Relaxed structures: K6ZnTe4

Biaxial strain was applied to K6ZnTe4 in the (0001) plane. Positive strain is tensile. Indices refer to the conventional cell of the ordered crystal (P63mc). The atoms and the rest of the lattice relaxed, so that the only stress is the imposed one.

K6ZnTe4 (P63mc), -2% biaxial strain in the (0001) plane, relaxed in PBE (VASP):
{"group": "P6_3mc", "cell": {"a": 10.763, "c": 8.653}, "sites": [["K", "6c", 0.0517, 0.5258, 0.6436], ["K", "6c", 0.1468, 0.2935, 0.9684], ["Te", "2b", "1/3", "2/3", 0.9342], ["Te", "6c", 0.1946, 0.3893, 0.356], ["Zn", "2b", "1/3", "2/3", 0.2541]]}

K6ZnTe4 (P63mc), -1% biaxial strain in the (0001) plane, relaxed in PBE (VASP):
{"group": "P6_3mc", "cell": {"a": 10.873, "c": 8.565}, "sites": [["K", "6c", 0.0504, 0.5252, 0.6441], ["K", "6c", 0.1475, 0.2951, 0.9652], ["Te", "2b", "1/3", "2/3", 0.9337], ["Te", "6c", 0.1952, 0.3904, 0.3582], ["Zn", "2b", "1/3", "2/3", 0.2563]]}

K6ZnTe4 (P63mc), +1% biaxial strain in the (0001) plane, relaxed in PBE (VASP):
{"group": "P6_3mc", "cell": {"a": 11.093, "c": 8.383}, "sites": [["K", "6c", 0.0476, 0.5238, 0.6452], ["K", "6c", 0.1491, 0.2982, 0.9583], ["Te", "2b", "1/3", "2/3", 0.9328], ["Te", "6c", 0.1962, 0.3925, 0.3627], ["Zn", "2b", "1/3", "2/3", 0.2608]]}

K6ZnTe4 (P63mc), +2% biaxial strain in the (0001) plane, relaxed in PBE (VASP):
{"group": "P6_3mc", "cell": {"a": 11.202, "c": 8.292}, "sites": [["K", "6c", 0.0464, 0.5232, 0.6459], ["K", "6c", 0.1498, 0.2997, 0.9548], ["Te", "2b", "1/3", "2/3", 0.9322], ["Te", "6c", 0.1968, 0.3935, 0.365], ["Zn", "2b", "1/3", "2/3", 0.2629]]}

K6ZnTe4 (P63mc), +2% biaxial strain in the (0001) plane, other dimensions held, relaxed in PBE (VASP):
{"group": "P6_3mc", "cell": {"a": 11.202, "c": 8.476}, "sites": [["K", "6c", 0.0493, 0.5246, 0.6447], ["K", "6c", 0.1499, 0.2999, 0.9599], ["Te", "2b", "1/3", "2/3", 0.9341], ["Te", "6c", 0.197, 0.3939, 0.3616], ["Zn", "2b", "1/3", "2/3", 0.26]]}
